Relaxed structures: InN

Films of InN with (110) faces were cut to different thicknesses. Each has the bulk's composition, and bare surfaces. The in-plane lattice was held at the bulk's, and all atoms relaxed.

The (110) surface of InN (Fm-3m), 4.9 Å film, relaxed in PBEsol (VASP):
6
Lattice="3.2882 0 0 0 4.6502 0 0 0 16.2816" pbc="T T F"
In 1.644 2.325 6.522
N 1.644 0 6.624
In 0 0 8.141
N 0 2.325 8.141
N 1.644 0 9.658
In 1.644 2.325 9.759

The (110) surface of InN (Fm-3m), 6.6 Å film, relaxed in PBEsol (VASP):
8
Lattice="3.2882 0 0 0 4.6502 0 0 0 17.9224" pbc="T T F"
In 1.644 2.325 6.549
N 1.644 0 6.609
In 0 0 8.046
N 0 2.325 8.077
N 1.644 0 9.846
In 1.644 2.325 9.876
N 0 2.325 11.314
In 0 0 11.373

The (110) surface of InN (Fm-3m), 8.2 Å film, relaxed in PBEsol (VASP):
10
Lattice="3.2882 0 0 0 4.6502 0 0 0 19.5631" pbc="T T F"
In 1.644 2.325 6.528
N 1.644 0 6.616
In 0 0 8.084
N 0 2.325 8.109
N 1.644 0 9.782
In 1.644 2.325 9.782
In 0 0 11.479
N 0 2.325 11.454
N 1.644 0 12.947
In 1.644 2.325 13.035

The (110) surface of InN (Fm-3m), 9.8 Å film, relaxed in PBEsol (VASP):
12
Lattice="3.2882 0 0 0 4.6502 0 0 0 21.2039" pbc="T T F"
In 1.644 2.325 6.529
N 1.644 0 6.614
In 0 0 8.063
N 0 2.325 8.088
N 1.644 0 9.813
In 1.644 2.325 9.807
In 0 0 11.397
N 0 2.325 11.391
N 1.644 0 13.116
In 1.644 2.325 13.141
N 0 2.325 14.59
In 0 0 14.675
